Relaxed structures: Y4ZnPdAu2Al8

A uniaxial stress strained Y4ZnPdAu2Al8 along [001]. Positive strain is tensile. Indices refer to the conventional cell of the ordered crystal (Cm). The atoms and the rest of the lattice relaxed, so that the only stress is the imposed one.

Y4ZnPdAu2Al8 (Cm), -3% uniaxial strain along [001], relaxed in r2SCAN (VASP):
{"group": "Cm", "cell": {"a": 8.764, "b": 13.689, "c": 5.412, "beta": 112.1}, "sites": [["Al", "4b", 0.1418, 0.4026, 0.5884], ["Al", "4b", 0.1553, 0.097, 0.5925], ["Al", "4b", 0.275, 0.3452, 0.104], ["Al", "4b", 0.2787, 0.147, 0.1169], ["Au", "4b", 0.0674, 0.2494, 0.2702], ["Pd", "2a", 0.3598, 0, 0.4354], ["Y", "2a", 0.0079, 0.5, 0.0089], ["Y", "2a", 0.4977, 0.5, 0.0099], ["Y", "4b", 0.4217, 0.2535, 0.691], ["Zn", "2a", 0.3583, 0.5, 0.4331]]}

Y4ZnPdAu2Al8 (Cm), -3% uniaxial strain along [001], relaxed in PBEsol (VASP):
{"group": "Cm", "cell": {"a": 8.716, "b": 13.608, "c": 5.38, "beta": 112.13}, "sites": [["Al", "4b", 0.1412, 0.4022, 0.5884], ["Al", "4b", 0.1555, 0.0973, 0.5931], ["Al", "4b", 0.2752, 0.3459, 0.1041], ["Al", "4b", 0.2789, 0.1467, 0.1166], ["Au", "4b", 0.067, 0.2493, 0.2688], ["Pd", "2a", 0.36, 0, 0.4362], ["Y", "2a", 0.0082, 0.5, 0.0093], ["Y", "2a", 0.498, 0.5, 0.0106], ["Y", "4b", 0.4213, 0.2538, 0.6901], ["Zn", "2a", 0.3589, 0.5, 0.4349]]}

Y4ZnPdAu2Al8 (Cm), -1.5% uniaxial strain along [001], relaxed in r2SCAN (VASP):
{"group": "Cm", "cell": {"a": 8.765, "b": 13.636, "c": 5.496, "beta": 112.68}, "sites": [["Al", "4b", 0.1411, 0.4024, 0.5884], ["Al", "4b", 0.1551, 0.0971, 0.5919], ["Al", "4b", 0.2752, 0.345, 0.104], ["Al", "4b", 0.279, 0.1468, 0.1172], ["Au", "4b", 0.0671, 0.2495, 0.269], ["Pd", "2a", 0.3597, 0, 0.4362], ["Y", "2a", 0.0078, 0.5, 0.0086], ["Y", "2a", 0.4966, 0.5, 0.0096], ["Y", "4b", 0.4225, 0.2538, 0.6914], ["Zn", "2a", 0.359, 0.5, 0.435]]}

Y4ZnPdAu2Al8 (Cm), -1.5% uniaxial strain along [001], relaxed in PBEsol (VASP):
{"group": "Cm", "cell": {"a": 8.718, "b": 13.552, "c": 5.463, "beta": 112.68}, "sites": [["Al", "4b", 0.1408, 0.402, 0.5884], ["Al", "4b", 0.1553, 0.0975, 0.5924], ["Al", "4b", 0.2754, 0.3456, 0.104], ["Al", "4b", 0.2791, 0.1463, 0.1169], ["Au", "4b", 0.0667, 0.2495, 0.2676], ["Pd", "2a", 0.36, 0, 0.4375], ["Y", "2a", 0.008, 0.5, 0.009], ["Y", "2a", 0.4968, 0.5, 0.0102], ["Y", "4b", 0.4222, 0.254, 0.6905], ["Zn", "2a", 0.3596, 0.5, 0.4365]]}

Y4ZnPdAu2Al8 (Cm), +1.5% uniaxial strain along [001], relaxed in r2SCAN (VASP):
{"group": "Cm", "cell": {"a": 8.774, "b": 13.541, "c": 5.663, "beta": 113.77}, "sites": [["Al", "4b", 0.1399, 0.402, 0.5878], ["Al", "4b", 0.1545, 0.0974, 0.5899], ["Al", "4b", 0.2759, 0.3446, 0.1048], ["Al", "4b", 0.2799, 0.1462, 0.1187], ["Au", "4b", 0.067, 0.2498, 0.267], ["Pd", "2a", 0.3592, 0, 0.4377], ["Y", "2a", 0.0073, 0.5, 0.007], ["Y", "2a", 0.4942, 0.5, 0.0084], ["Y", "4b", 0.4242, 0.2541, 0.6929], ["Zn", "2a", 0.3599, 0.5, 0.4381]]}

Y4ZnPdAu2Al8 (Cm), +1.5% uniaxial strain along [001], relaxed in PBEsol (VASP):
{"group": "Cm", "cell": {"a": 8.731, "b": 13.443, "c": 5.63, "beta": 113.79}, "sites": [["Al", "4b", 0.1399, 0.4016, 0.5881], ["Al", "4b", 0.1551, 0.098, 0.591], ["Al", "4b", 0.2757, 0.3453, 0.1045], ["Al", "4b", 0.2796, 0.1455, 0.118], ["Au", "4b", 0.0665, 0.2498, 0.2652], ["Pd", "2a", 0.3595, 0, 0.4396], ["Y", "2a", 0.0074, 0.5, 0.0077], ["Y", "2a", 0.4942, 0.5, 0.009], ["Y", "4b", 0.424, 0.2543, 0.6919], ["Zn", "2a", 0.3604, 0.5, 0.4395]]}

Y4ZnPdAu2Al8 (Cm), +3% uniaxial strain along [001], relaxed in r2SCAN (VASP):
{"group": "Cm", "cell": {"a": 8.779, "b": 13.5, "c": 5.747, "beta": 114.3}, "sites": [["Al", "4b", 0.1394, 0.4018, 0.5871], ["Al", "4b", 0.154, 0.0976, 0.5885], ["Al", "4b", 0.2763, 0.3445, 0.1056], ["Al", "4b", 0.2805, 0.1458, 0.12], ["Au", "4b", 0.0671, 0.25, 0.2661], ["Pd", "2a", 0.3587, 0, 0.4385], ["Y", "2a", 0.0068, 0.5, 0.0058], ["Y", "2a", 0.4928, 0.5, 0.0072], ["Y", "4b", 0.4251, 0.2543, 0.6941], ["Zn", "2a", 0.3601, 0.5, 0.4388]]}

Y4ZnPdAu2Al8 (Cm), +3% uniaxial strain along [001], relaxed in PBEsol (VASP):
{"group": "Cm", "cell": {"a": 8.74, "b": 13.393, "c": 5.713, "beta": 114.35}, "sites": [["Al", "4b", 0.1395, 0.4013, 0.5877], ["Al", "4b", 0.1548, 0.0983, 0.5899], ["Al", "4b", 0.276, 0.3453, 0.1052], ["Al", "4b", 0.2799, 0.1451, 0.1189], ["Au", "4b", 0.0666, 0.2499, 0.264], ["Pd", "2a", 0.3591, 0, 0.4404], ["Y", "2a", 0.0069, 0.5, 0.0064], ["Y", "2a", 0.4928, 0.5, 0.0081], ["Y", "4b", 0.425, 0.2544, 0.6929], ["Zn", "2a", 0.3606, 0.5, 0.441]]}

Y4ZnPdAu2Al8 (Cm), +3% uniaxial strain along [001], other dimensions held, relaxed in r2SCAN (VASP):
{"group": "Cm", "cell": {"a": 8.81, "b": 13.586, "c": 5.747, "beta": 113.85}, "sites": [["Al", "4b", 0.1391, 0.4019, 0.5862], ["Al", "4b", 0.1544, 0.0975, 0.5883], ["Al", "4b", 0.2761, 0.3443, 0.1057], ["Al", "4b", 0.2806, 0.146, 0.121], ["Au", "4b", 0.0671, 0.2497, 0.267], ["Pd", "2a", 0.3591, 0, 0.4377], ["Y", "2a", 0.0069, 0.5, 0.0052], ["Y", "2a", 0.493, 0.5, 0.0068], ["Y", "4b", 0.4249, 0.2543, 0.6946], ["Zn", "2a", 0.3598, 0.5, 0.4379]]}

Y4ZnPdAu2Al8 (Cm), +3% uniaxial strain along [001], other dimensions held, relaxed in PBEsol (VASP):
{"group": "Cm", "cell": {"a": 8.764, "b": 13.496, "c": 5.713, "beta": 113.86}, "sites": [["Al", "4b", 0.1391, 0.4014, 0.5866], ["Al", "4b", 0.1552, 0.0981, 0.5896], ["Al", "4b", 0.2759, 0.3451, 0.1054], ["Al", "4b", 0.2802, 0.1453, 0.12], ["Au", "4b", 0.0666, 0.2497, 0.2651], ["Pd", "2a", 0.3594, 0, 0.4394], ["Y", "2a", 0.0071, 0.5, 0.0058], ["Y", "2a", 0.493, 0.5, 0.0075], ["Y", "4b", 0.4247, 0.2546, 0.6936], ["Zn", "2a", 0.3604, 0.5, 0.4399]]}
